Crystal record: MgCoNi2C (P4/mmm)

The starting structure is that of MgCNi3 (Pm-3m), with 1/3 of the Ni replaced by Co in one ordered arrangement.

PBEsol: plane-wave DFT (Quantum ESPRESSO), gave the structure
SevenNet-0: machine-learned potential, relaxed for itself
r2SCAN: meta-GGA DFT (VASP), relaxed for itself
LDA: plane-wave DFT (GPAW), relaxed for itself

Computing times, on virtual CPUs of a shared Intel Xeon (Granite Rapids) server
Method | k-points | One run
PBEsol (Quantum ESPRESSO) | 10×10×10 | 2.2 min on 2 CPUs
LDA (GPAW) | 10×10×10 | not given
r2SCAN (VASP) | 10×10×10 | not given
SevenNet-0 | n/a | under 1 s on 1 CPU
One run is the wall time to compute the 5-atom cell from scratch, at fixed geometry with those k-points, plus any analysis of its bands, orbitals and charges, which differs between methods.

The density of states is a broadened average over interpolated bands, and can be 20% or more from the value at the Fermi level itself. The properties listed below are for a state with no moment on Co or Ni. The formation energy's elemental references include diamond-cubic C.

The crystal is tetragonal (P4/mmm). Its primitive cell in POSCAR format:
MgCoNi2C
1.0
3.7924 0 0
0 0 -3.7924
0 3.6762 0
C Mg Co Ni
1 1 1 2
Direct
0.5 0.5 0.5
0 0 0
0.5 0.5 0
0.5 0 0.5
0 0.5 0.5

Formation energy (eV/atom): PBEsol gives −0.143, SevenNet-0 gives −0.129, LDA gives −0.186
Volume per atom (Å³): PBEsol gives 10.57, SevenNet-0 gives 11.03, r2SCAN gives 10.69, LDA gives 10.29
Bulk modulus (GPa): SevenNet-0 gives 140
Density of states at E_F (states/eV per atom): PBEsol gives 0.67, r2SCAN gives 0.61, LDA gives 0.67
Shear modulus (GPa): SevenNet-0 gives 32
Highest phonon at Γ (cm⁻¹): SevenNet-0 gives 462

It has no band gap in PBEsol, and the states at the Fermi level are mainly Ni d and Co d.

At 0 K, PBEsol in our DFT code finds no imaginary vibration at the zone centre, though SevenNet-0 finds it unstable, with imaginary vibration at the zone centre (down to 46i cm⁻¹).